Relaxed structures: WMoSe2Te2

In WMoSe2Te2, every W atom was replaced by Ti, V, Ta or Pt. Each began in the structure of WMoSe2Te2, and the atoms and the lattice relaxed within its symmetry.

TiMoSe2Te2 (P-6m2), held on the lattice of WMoSe2Te2, relaxed in rev-vdW-DF2 (VASP):
{"group": "P-6m2", "cell": {"a": 3.419, "c": 13.562}, "sites": [["Mo", "1b", 0, 0, 0.5], ["Se", "2i", "2/3", "1/3", 0.3792], ["Te", "2g", 0, 0, 0.1408], ["Ti", "1e", "2/3", "1/3", 0]]}
